Relaxed structures: Ca3Mg4

Films of Ca3Mg4 were cut with (001), (110) or (101) faces. Each has the bulk's composition, and bare surfaces. The in-plane lattice was held at the bulk's, and all atoms relaxed.

The (001) surface of Ca3Mg4 (I4/mmm), 14.7 Å film, relaxed in r2SCAN (VASP):
7
Lattice="3.7588 0 0 0 3.7588 0 0 0 24.8383" pbc="T T F"
Ca 0 0 6.5
Mg 1.879 1.879 8.641
Mg 0 0 10.201
Ca 1.879 1.879 12.419
Mg 0 0 14.637
Mg 1.879 1.879 16.197
Ca 0 0 18.338

The (001) surface of Ca3Mg4 (I4/mmm), 14.7 Å film, relaxed in PBEsol (VASP):
7
Lattice="3.7414 0 0 0 3.7414 0 0 0 24.8383" pbc="T T F"
Ca 0 0 6.565
Mg 1.871 1.871 8.665
Mg 0 0 10.256
Ca 1.871 1.871 12.419
Mg 0 0 14.582
Mg 1.871 1.871 16.173
Ca 0 0 18.274

The (110) surface of Ca3Mg4 (I4/mmm), 7.9 Å film, relaxed in r2SCAN (VASP):
21
Lattice="15.2127 0.0338 0 -0.9404 5.2319 0 0 0 18.2908" pbc="T T F"
Ca -0.47 2.616 6.3
Ca 5.835 1.049 6.355
Ca 8.437 4.217 6.355
Mg 2.207 0.397 6.606
Mg 11.071 1.99 6.629
Mg 3.201 3.276 6.629
Mg 12.065 4.869 6.606
Ca 0 0 9.145
Mg 3.843 0.691 9.145
Ca 8.737 1.57 9.145
Mg 12.715 2.285 9.145
Mg 1.557 2.98 9.145
Ca 5.536 3.695 9.145
Mg 10.43 4.575 9.145
Mg 2.207 0.397 11.684
Mg 11.071 1.99 11.662
Mg 3.201 3.276 11.662
Mg 12.065 4.869 11.684
Ca 5.835 1.049 11.936
Ca 8.437 4.217 11.936
Ca -0.47 2.616 11.991

The (110) surface of Ca3Mg4 (I4/mmm), 7.9 Å film, relaxed in PBEsol (VASP):
21
Lattice="14.9529 -0.0004 0 -0.936 5.2076 0 0 0 18.2908" pbc="T T F"
Ca -0.468 2.604 6.335
Ca 5.763 1.036 6.403
Ca 8.254 4.171 6.403
Mg 2.151 0.387 6.592
Mg 10.844 1.949 6.617
Mg 3.173 3.258 6.617
Mg 11.866 4.821 6.592
Ca 0 0 9.145
Mg 3.791 0.681 9.145
Ca 8.572 1.541 9.145
Mg 12.495 2.246 9.145
Mg 1.522 2.961 9.145
Ca 5.445 3.667 9.145
Mg 10.226 4.526 9.145
Mg 2.151 0.387 11.699
Mg 10.844 1.949 11.674
Mg 3.173 3.258 11.674
Mg 11.866 4.821 11.699
Ca 5.763 1.036 11.888
Ca 8.254 4.171 11.888
Ca -0.468 2.604 11.956
